Relaxed structures: Cd

One point defect at a time was put into pure Cd: Cd vacancy; H interstitial; C interstitial. The perfect cell has 36 atoms. Its lattice was held, and the atoms relaxed.

A neutral Cd vacancy in Cd (P63/mmc), 36-atom cell, relaxed in r2SCAN (VASP):
{"group": "P-6m2", "cell": {"a": 8.951, "c": 11.456}, "sites": [["Cd", "1b", 0, 0, 0.5], ["Cd", "1c", "1/3", "2/3", 0], ["Cd", "1d", "1/3", "2/3", 0.5], ["Cd", "1e", "2/3", "1/3", 0], ["Cd", "1f", "2/3", "1/3", 0.5], ["Cd", "6l", 0.001, 0.3277, 0], ["Cd", "6m", 0.3323, 0.0002, 0.5], ["Cd", "6n", 0.11, 0.22, 0.2333], ["Cd", "6n", 0.1109, 0.5554, 0.2519], ["Cd", "6n", 0.4432, 0.2216, 0.2451]]}

A neutral Cd vacancy in Cd (P63/mmc), 36-atom cell, relaxed in PBEsol (VASP) (doubtful: it relaxed to a cell whose proportions differ from the given one's by over 8%):
{"group": "P-6m2", "cell": {"a": 9.049, "c": 10.589}, "sites": [["Cd", "1b", 0, 0, 0.5], ["Cd", "1c", "1/3", "2/3", 0], ["Cd", "1d", "1/3", "2/3", 0.5], ["Cd", "1e", "2/3", "1/3", 0], ["Cd", "1f", "2/3", "1/3", 0.5], ["Cd", "6l", 0.0014, 0.3279, 0], ["Cd", "6m", 0.0002, 0.3321, 0.5], ["Cd", "6n", 0.109, 0.218, 0.2411], ["Cd", "6n", 0.1102, 0.5551, 0.2515], ["Cd", "6n", 0.4426, 0.2213, 0.248]]}

A neutral H interstitial in Cd (P63/mmc), 36-atom cell, relaxed in r2SCAN (VASP):
{"group": "P3m1", "cell": {"a": 8.951, "c": 11.456}, "sites": [["Cd", "1a", 0, 0, 0.3847], ["Cd", "1a", 0, 0, 0.8803], ["Cd", "1b", "1/3", "2/3", 0.3711], ["Cd", "1b", "1/3", "2/3", 0.8827], ["Cd", "1c", "2/3", "1/3", 0.3862], ["Cd", "1c", "2/3", "1/3", 0.8797], ["Cd", "3d", 0.2169, 0.4338, 0.6032], ["Cd", "3d", 0.222, 0.4439, 0.126], ["Cd", "3d", 0.222, 0.111, 0.1205], ["Cd", "3d", 0.2224, 0.1112, 0.6348], ["Cd", "3d", 0.5557, 0.1114, 0.6255], ["Cd", "3d", 0.556, 0.1119, 0.124], ["Cd", "6e", 0.001, 0.3347, 0.8725], ["Cd", "6e", 0.3335, 0.0018, 0.3676], ["H", "1b", "1/3", "2/3", 0.6979]]}

A neutral H interstitial in Cd (P63/mmc), 36-atom cell, relaxed in PBEsol (VASP) (doubtful: it relaxed to a cell whose proportions differ from the given one's by over 8%):
{"group": "P3m1", "cell": {"a": 9.049, "c": 10.589}, "sites": [["Cd", "1a", 0, 0, 0.3753], ["Cd", "1a", 0, 0, 0.8737], ["Cd", "1b", "1/3", "2/3", 0.3678], ["Cd", "1b", "1/3", "2/3", 0.8939], ["Cd", "1c", "2/3", "1/3", 0.3776], ["Cd", "1c", "2/3", "1/3", 0.8758], ["Cd", "3d", 0.2151, 0.4302, 0.6119], ["Cd", "3d", 0.2206, 0.4411, 0.1275], ["Cd", "3d", 0.2221, 0.111, 0.1206], ["Cd", "3d", 0.2232, 0.1116, 0.6256], ["Cd", "3d", 0.5554, 0.1108, 0.6251], ["Cd", "3d", 0.556, 0.1121, 0.1244], ["Cd", "6e", 0.0008, 0.3344, 0.872], ["Cd", "6e", 0.334, 0.0016, 0.3718], ["H", "1b", "1/3", "2/3", 0.6927]]}

A neutral C interstitial in Cd (P63/mmc), 36-atom cell, relaxed in r2SCAN (VASP):
{"group": "P-3m1", "cell": {"a": 8.951, "c": 11.456}, "sites": [["C", "1b", 0, 0, 0.5], ["Cd", "6i", 0.1104, 0.5552, 0.1186], ["Cd", "6i", 0.1109, 0.2217, 0.1276], ["Cd", "6i", 0.1118, 0.5559, 0.6114], ["Cd", "6i", 0.1171, 0.2342, 0.6291], ["Cd", "6i", 0.2227, 0.4454, 0.874], ["Cd", "6i", 0.2232, 0.4464, 0.3559]]}

A neutral C interstitial in Cd (P63/mmc), 36-atom cell, relaxed in PBEsol (VASP) (doubtful: it relaxed to a cell whose proportions differ from the given one's by over 8%):
{"group": "P-3m1", "cell": {"a": 9.049, "c": 10.589}, "sites": [["C", "1b", 0, 0, 0.5], ["Cd", "6i", 0.1104, 0.5552, 0.1224], ["Cd", "6i", 0.1111, 0.2222, 0.1236], ["Cd", "6i", 0.1114, 0.5557, 0.6192], ["Cd", "6i", 0.1166, 0.2332, 0.6359], ["Cd", "6i", 0.2228, 0.4457, 0.8764], ["Cd", "6i", 0.223, 0.4459, 0.3667]]}
